Orthorhombic MoTa2NbC4 from first principles

MoTa2NbC4 was modelled from VTa2NbC4 (Pmmm; itself made from TaC by substitution) by replacing V by Mo.

PBEsol: plane-wave DFT, gave the structure
PET-OMAD-S: machine-learned potential, relaxed for itself
HISS: hybrid DFT, at the PBEsol geometry

Computing times, on virtual CPUs of a shared AMD EPYC server
Method | k-points | One run
PBEsol | 13×9×7 | 35 s on 1 CPU
r2SCAN | 13×9×7 | 63 s on 1 CPU
HSE06 | 11×7×6 | 54 s on 4 CPUs
HISS | 11×7×6 | 55 s on 4 CPUs
PET-OMAD-S | n/a | under 1 s on 1 CPU
One run is the wall time to compute the 8-atom cell from scratch, at fixed geometry with those k-points, plus any analysis of its bands, orbitals and charges, which differs between methods.

A machine-learned potential finds that this structure, once disturbed, distorts and gains at least 8 meV per atom. The formation energy's elemental references include diamond-cubic C. HISS tends to make a metal's bands too wide and its moments too large, so a GGA is often nearer to measurement. HISS is a doubly range-separated hybrid on PBE, with exact exchange only at middle range. The density of states is a broadened average over interpolated bands, and can be 20% or more from the value at the Fermi level itself.

Property | PBEsol | PET-OMAD-S | HISS
Formation energy (eV/atom) | −0.481 | −0.472 | n/a
Volume per atom (Å³) | 10.76 | 10.77 | n/a
Bulk modulus (GPa) | 341 | 303 | n/a
Density of states at E_F (states/eV per atom) | 0.40 | n/a | 0.32
Shear modulus (GPa) | 223 | 147 | n/a
Debye temperature from elasticity (K) | 656 | 537 | n/a
Highest phonon at Γ (cm⁻¹) | 697 | 692 | n/a

It has no band gap in PBEsol, and the states at the Fermi level are mainly Mo d, Ta d and Nb d. It has none in HSE06 or HISS either.

At 0 K, PBEsol finds no imaginary vibration at the zone centre, though PET-OMAD-S finds it unstable, with imaginary vibration at the zone centre (down to 72i cm⁻¹).

The crystal is orthorhombic (Pmmm). Its primitive cell in extended XYZ format, in Å:
8
Lattice="3.1192 0 0 0 4.4228 0 0 0 6.2416" pbc="T T T"
C 0 2.211 3.121
C 0 2.211 0
C 1.56 0 1.573
C 1.56 0 4.669
Mo 0 0 3.121
Nb 0 0 0
Ta 1.56 2.211 4.671
Ta 1.56 2.211 1.571